Crystal record: YLuAu4O8 (I-4)

This crystal was modelled from LuCu2O4 (I41/a) by replacing 50% of the Lu by Y in an ordered pattern, then replacing Cu by Au.

Method
The geometry is from r2SCAN (VASP, 520 eV cutoff) under symmetry constraints. Values from the machine-learned potential SevenNet-l3i5 follow a separate relaxation.

Computing times, on virtual CPUs of a shared Intel Xeon server
Method | k-points | One run
r2SCAN (VASP) | 8×8×8 | not given
r2SCAN (GPAW) | 8×8×8 | 17 min on 8 CPUs
SevenNet-l3i5 | n/a | under 1 s on 1 CPU
One run is the wall time to compute the 14-atom cell from scratch, at fixed geometry with those k-points, plus any analysis of its bands, orbitals and charges, which differs between methods.

A machine-learned potential finds that this structure, once disturbed, distorts and gains at least 17 meV per atom. The density of states is a broadened average over interpolated bands, and can be 20% or more from the value at the Fermi level itself.

Structure
The crystal is tetragonal (I-4). Its primitive cell in extended XYZ format, in Å:
14
Lattice="-2.9799 2.9799 5.0099 2.9799 -2.9799 5.0099 2.9799 2.9799 -5.0099" pbc="T T T"
O 0.991 1.897 4.455
O -0.945 1.074 8.081
O 1.074 0.945 1.938
O 1.897 -0.991 5.565
O 1.989 1.083 -0.555
O 3.925 1.906 3.071
O 1.906 2.035 -3.071
O 1.083 3.971 0.555
Au 0.012 1.493 6.263
Au 1.493 -0.012 3.757
Au 2.968 1.487 1.253
Au 1.487 2.991 -1.253
Y 0 2.98 2.505
Lu 0 0 0

Properties
Property | Method and value
Formation energy (eV/atom) | r2SCAN gives −1.482, SevenNet-l3i5 gives −1.356
Volume per atom (Å³) | r2SCAN gives 12.71, SevenNet-l3i5 gives 12.97
Bulk modulus (GPa) | SevenNet-l3i5 gives 150
Density of states within 0.4 eV of E_F (states/eV per atom) | r2SCAN gives 0.53

It has no band gap in r2SCAN, and the states at the Fermi level are mainly Au d and O p.

Stability
At 0 K, SevenNet-l3i5 finds no imaginary vibration at the zone centre.